Relaxed structures: La2AgAuO4

A uniaxial stress strained La2AgAuO4 along [010]. Positive strain is tensile. Indices refer to the conventional cell of the ordered crystal (P-1). The atoms and the rest of the lattice relaxed, so that the only stress is the imposed one.

La2AgAuO4 (P-1), relaxed in HSE06 (VASP):
{"group": "P-1", "cell": {"a": 3.851, "b": 4.44, "c": 8.578, "alpha": 92.04, "beta": 91.45, "gamma": 91.59}, "sites": [["Ag", "1g", 0, 0.5, 0.5], ["Au", "1f", 0.5, 0, 0.5], ["La", "2i", 0.242, 0.2404, 0.8614], ["O", "2i", 0.2478, 0.7476, 0.9635], ["O", "2i", 0.2632, 0.7563, 0.3224]]}

La2AgAuO4 (P-1), relaxed in PBEsol (VASP):
{"group": "P-1", "cell": {"a": 3.844, "b": 4.35, "c": 8.513, "alpha": 91.8, "beta": 90.98, "gamma": 91.28}, "sites": [["Ag", "1g", 0, 0.5, 0.5], ["Au", "1f", 0.5, 0, 0.5], ["La", "2i", 0.2446, 0.2414, 0.8589], ["O", "2i", 0.2488, 0.7481, 0.9665], ["O", "2i", 0.2572, 0.7549, 0.3232]]}

La2AgAuO4 (P-1), relaxed in r2SCAN (VASP):
{"group": "P-1", "cell": {"a": 3.868, "b": 4.407, "c": 8.581, "alpha": 91.91, "beta": 91.21, "gamma": 91.27}, "sites": [["Ag", "1g", 0, 0.5, 0.5], ["Au", "1f", 0.5, 0, 0.5], ["La", "2i", 0.2435, 0.241, 0.8597], ["O", "2i", 0.2483, 0.7478, 0.9643], ["O", "2i", 0.2604, 0.7548, 0.3229]]}

La2AgAuO4 (P-1), -1% uniaxial strain along [010], relaxed in HSE06 (VASP):
{"group": "P-1", "cell": {"a": 3.862, "b": 4.395, "c": 8.608, "alpha": 92.08, "beta": 91.43, "gamma": 91.54}, "sites": [["Ag", "1g", 0, 0.5, 0.5], ["Au", "1f", 0.5, 0, 0.5], ["La", "2i", 0.2421, 0.2401, 0.8607], ["O", "2i", 0.248, 0.7476, 0.9646], ["O", "2i", 0.2628, 0.7571, 0.3221]]}

La2AgAuO4 (P-1), -1% uniaxial strain along [010], relaxed in PBEsol (VASP):
{"group": "P-1", "cell": {"a": 3.855, "b": 4.306, "c": 8.543, "alpha": 91.82, "beta": 90.96, "gamma": 91.24}, "sites": [["Ag", "1g", 0, 0.5, 0.5], ["Au", "1f", 0.5, 0, 0.5], ["La", "2i", 0.2447, 0.2411, 0.8582], ["O", "2i", 0.2489, 0.7481, 0.9678], ["O", "2i", 0.2569, 0.7557, 0.323]]}

La2AgAuO4 (P-1), -1% uniaxial strain along [010], relaxed in r2SCAN (VASP):
{"group": "P-1", "cell": {"a": 3.878, "b": 4.363, "c": 8.612, "alpha": 91.97, "beta": 91.18, "gamma": 91.23}, "sites": [["Ag", "1g", 0, 0.5, 0.5], ["Au", "1f", 0.5, 0, 0.5], ["La", "2i", 0.2436, 0.2404, 0.8591], ["O", "2i", 0.2485, 0.7478, 0.9655], ["O", "2i", 0.2598, 0.7558, 0.3226]]}

La2AgAuO4 (P-1), +1% uniaxial strain along [010], relaxed in HSE06 (VASP):
{"group": "P-1", "cell": {"a": 3.842, "b": 4.484, "c": 8.548, "alpha": 92.06, "beta": 91.51, "gamma": 91.63}, "sites": [["Ag", "1g", 0, 0.5, 0.5], ["Au", "1f", 0.5, 0, 0.5], ["La", "2i", 0.2417, 0.2405, 0.862], ["O", "2i", 0.2477, 0.7476, 0.9625], ["O", "2i", 0.2641, 0.7545, 0.3226]]}

La2AgAuO4 (P-1), +1% uniaxial strain along [010], relaxed in PBEsol (VASP):
{"group": "P-1", "cell": {"a": 3.834, "b": 4.393, "c": 8.484, "alpha": 91.79, "beta": 91.0, "gamma": 91.32}, "sites": [["Ag", "1g", 0, 0.5, 0.5], ["Au", "1f", 0.5, 0, 0.5], ["La", "2i", 0.2445, 0.2416, 0.8596], ["O", "2i", 0.2487, 0.748, 0.9653], ["O", "2i", 0.2574, 0.7541, 0.3235]]}

La2AgAuO4 (P-1), +1% uniaxial strain along [010], relaxed in r2SCAN (VASP):
{"group": "P-1", "cell": {"a": 3.858, "b": 4.451, "c": 8.551, "alpha": 91.92, "beta": 91.24, "gamma": 91.31}, "sites": [["Ag", "1g", 0, 0.5, 0.5], ["Au", "1f", 0.5, 0, 0.5], ["La", "2i", 0.2434, 0.2411, 0.8604], ["O", "2i", 0.2482, 0.7477, 0.9631], ["O", "2i", 0.2607, 0.7538, 0.3231]]}

La2AgAuO4 (P-1), +2% uniaxial strain along [010], relaxed in HSE06 (VASP):
{"group": "P-1", "cell": {"a": 3.833, "b": 4.528, "c": 8.519, "alpha": 92.06, "beta": 91.52, "gamma": 91.68}, "sites": [["Ag", "1g", 0, 0.5, 0.5], ["Au", "1f", 0.5, 0, 0.5], ["La", "2i", 0.2417, 0.2407, 0.8627], ["O", "2i", 0.2476, 0.7476, 0.9616], ["O", "2i", 0.2643, 0.7538, 0.3229]]}

La2AgAuO4 (P-1), +2% uniaxial strain along [010], relaxed in PBEsol (VASP):
{"group": "P-1", "cell": {"a": 3.825, "b": 4.437, "c": 8.454, "alpha": 91.78, "beta": 91.02, "gamma": 91.36}, "sites": [["Ag", "1g", 0, 0.5, 0.5], ["Au", "1f", 0.5, 0, 0.5], ["La", "2i", 0.2445, 0.2418, 0.8602], ["O", "2i", 0.2486, 0.748, 0.9641], ["O", "2i", 0.2577, 0.7533, 0.3238]]}

La2AgAuO4 (P-1), +2% uniaxial strain along [010], relaxed in r2SCAN (VASP):
{"group": "P-1", "cell": {"a": 3.848, "b": 4.495, "c": 8.52, "alpha": 91.9, "beta": 91.27, "gamma": 91.35}, "sites": [["Ag", "1g", 0, 0.5, 0.5], ["Au", "1f", 0.5, 0, 0.5], ["La", "2i", 0.2433, 0.2414, 0.861], ["O", "2i", 0.2481, 0.7477, 0.9621], ["O", "2i", 0.2612, 0.7529, 0.3234]]}

La2AgAuO4 (P-1), +2% uniaxial strain along [010], other dimensions held, relaxed in HSE06 (VASP):
{"group": "P-1", "cell": {"a": 3.851, "b": 4.528, "c": 8.577, "alpha": 92.08, "beta": 91.45, "gamma": 91.61}, "sites": [["Ag", "1g", 0, 0.5, 0.5], ["Au", "1f", 0.5, 0, 0.5], ["La", "2i", 0.2419, 0.2405, 0.8629], ["O", "2i", 0.2478, 0.7476, 0.9629], ["O", "2i", 0.2637, 0.7566, 0.323]]}

La2AgAuO4 (P-1), +2% uniaxial strain along [010], other dimensions held, relaxed in PBEsol (VASP):
{"group": "P-1", "cell": {"a": 3.844, "b": 4.437, "c": 8.513, "alpha": 91.83, "beta": 90.98, "gamma": 91.3}, "sites": [["Ag", "1g", 0, 0.5, 0.5], ["Au", "1f", 0.5, 0, 0.5], ["La", "2i", 0.2445, 0.2415, 0.8604], ["O", "2i", 0.2488, 0.748, 0.9654], ["O", "2i", 0.2574, 0.7552, 0.324]]}

La2AgAuO4 (P-1), +2% uniaxial strain along [010], other dimensions held, relaxed in r2SCAN (VASP):
{"group": "P-1", "cell": {"a": 3.868, "b": 4.495, "c": 8.582, "alpha": 91.99, "beta": 91.2, "gamma": 91.29}, "sites": [["Ag", "1g", 0, 0.5, 0.5], ["Au", "1f", 0.5, 0, 0.5], ["La", "2i", 0.2436, 0.241, 0.8612], ["O", "2i", 0.2483, 0.7477, 0.9634], ["O", "2i", 0.2605, 0.7552, 0.3235]]}
